Tetragonal CaAuNiGe2 from first principles

CaAuNiGe2 was built from CaAuCuGe2 (I-4m2) by replacing Cu by Ni.

r2SCAN: meta-GGA DFT, gave the structure
HSE06: hybrid DFT, relaxed for itself
PBEsol: plane-wave DFT, relaxed for itself
HISS+SOC: hybrid DFT, relaxed for itself

Computing times, on virtual CPUs of a shared Intel Xeon server
Method | k-points | One run
r2SCAN | 9×9×9 | 3 min on 1 CPU
PBEsol | 9×9×9 | 1.9 min on 1 CPU
r2SCAN+rVV10 | 9×9×9 | 1.8 min on 1 CPU
HSE06 | 7×7×7 | 2.5 min on 4 CPUs
HISS+SOC | 7×7×7 | 5.2 min on 16 CPUs
PBEsol+DMFT (w2dynamics) | 10×10×10 | not given
One run is the wall time to compute the 5-atom cell from scratch, at fixed geometry with those k-points, plus any analysis of its bands, orbitals and charges, which differs between methods. DMFT's k-points and times are for primitive cells, which can have fewer atoms, and one run covers its bands and all the iterations of its loop.

The properties listed below are for a state with no moment on Ni. HSE06 tends to make a metal's bands too wide and its moments too large, so a GGA is often nearer to measurement. HISS+SOC tends to make a metal's bands too wide and its moments too large, so a GGA is often nearer to measurement. HISS is a doubly range-separated hybrid on PBE, with exact exchange only at middle range. The density of states is a broadened average over interpolated bands, and can be 20% or more from the value at the Fermi level itself.

The crystal is tetragonal (I-4m2). Its primitive cell in POSCAR format:
CaAuNiGe2
1.0
0 -4.2418 0
-4.2418 0 0
2.1209 -2.1209 -5.1105
Ca Ni Ge Au
1 1 2 1
Direct
0 0 0
0.25 0.25 0.5
0.3779 0.6221 0.2441
0.6221 0.3779 0.7559
0.75 0.75 0.5

Property | Method and value
Formation energy (eV/atom) | r2SCAN gives −0.445, HSE06 gives −0.422, PBEsol gives −0.473
Volume per atom (Å³) | r2SCAN gives 18.39, HSE06 gives 18.52, PBEsol gives 18.08, HISS+SOC gives 18.24
Bulk modulus (GPa) | PBEsol gives 94
Density of states at E_F (states/eV per atom) | r2SCAN gives 0.52, HSE06 gives 0.39, PBEsol gives 0.55, HISS+SOC gives 0.36
Highest phonon at Γ (cm⁻¹) | r2SCAN gives 235, HSE06 gives 228, PBEsol gives 242

It has no band gap in r2SCAN, and the states at the Fermi level are mainly Ge p and Ni d. It has none in HSE06 or HISS+SOC either. Dynamical mean-field theory (PBEsol+DMFT in w2dynamics; U = 8.5 eV and J = 0.93 eV on Ni d) describes the paramagnet at 600 K. Such results depend on U and J. The paramagnet is a Fermi liquid. It has a mass enhancement of 1.2 and no large unscreened d moment.

At 0 K, r2SCAN finds no imaginary vibration at the zone centre, though the machine-learned potential PET-OMat-S finds a vibration that is very soft or unstable.